Monoclinic TiTa2Nb3N6 from first principles

The starting structure is that of NbN (Fm-3m), with 1/3 of the Nb replaced by Ta and 1/6 of the Nb replaced by Ti in one ordered arrangement.

PBE: plane-wave DFT (VASP), gave the structure
PET-OMAD-S: machine-learned potential, relaxed for itself

Computing times, on virtual CPUs of a shared server
Method | k-points | One run
PBE (VASP) | 10×5×10 | 3.9 min on 8 CPUs
r2SCAN (VASP) | 10×5×10 | 4.4 min on 16 CPUs
PET-OMAD-S | n/a | under 1 s on 1 CPU
One run is the wall time to compute the 12-atom cell from scratch, at fixed geometry with those k-points, plus any analysis of its bands, orbitals and charges, which differs between methods.

A machine-learned potential finds that this structure, once disturbed, distorts and gains at least 36 meV per atom. The density of states is a broadened average over interpolated bands, and can be 20% or more from the value at the Fermi level itself.

Monoclinic, C2/m (No. 12), with a = 13.536 Å, b = 3.079 Å, c = 6.267 Å, β = 102.5°
N 4i (0.1597, 0, 0.100), 4i (0.1744, 0, 0.593), 4i (0.4937, 0, 0.235)
Ti 2a (0, 0, 0)
Nb 4i (0.3278, 0, 0.145), 2c (0, 0, 1/2)
Ta 4i (0.6559, 0, 0.341)

At 0 K, PET-OMAD-S finds it unstable, with imaginary vibration in a supercell of 24 atoms (down to 160i cm⁻¹).

Method | Formation energy (eV/atom) | Volume per atom (Å³) | Bulk modulus (GPa) | Density of states within 0.4 eV of E_F (states/eV per atom)
PBE | −1.097 | 10.62 | n/a | 0.44
PET-OMAD-S | −1.304 | 10.33 | 291 | n/a

It has no band gap in PBE, and the states at the Fermi level are mainly Nb d and Ta d. Local-orbital LDA in the program SIESTA disagrees on the formation energy, giving −1.749 eV/atom.